Relaxed structures: TaVO5

In TaVO5, every O atom was replaced by S or Se. Each began in the structure of TaVO5, and the atoms and the lattice relaxed within its symmetry.

TaVO5 (Pmc21), unstable to distortion according to a learned potential, relaxed in PBEsol (VASP):
{"group": "Pmc2_1", "cell": {"a": 3.626, "b": 6.975, "c": 6.517}, "sites": [["O", "2a", 0, 0.1185, 0.6558], ["O", "2a", 0, 0.2293, 0.2672], ["O", "2a", 0, 0.4, 0.923], ["O", "2b", 0.5, 0.0592, 0.9471], ["O", "2b", 0.5, 0.3633, 0.5397], ["Ta", "2a", 0, 0.1316, 0.9618], ["V", "2a", 0, 0.3435, 0.4924]]}
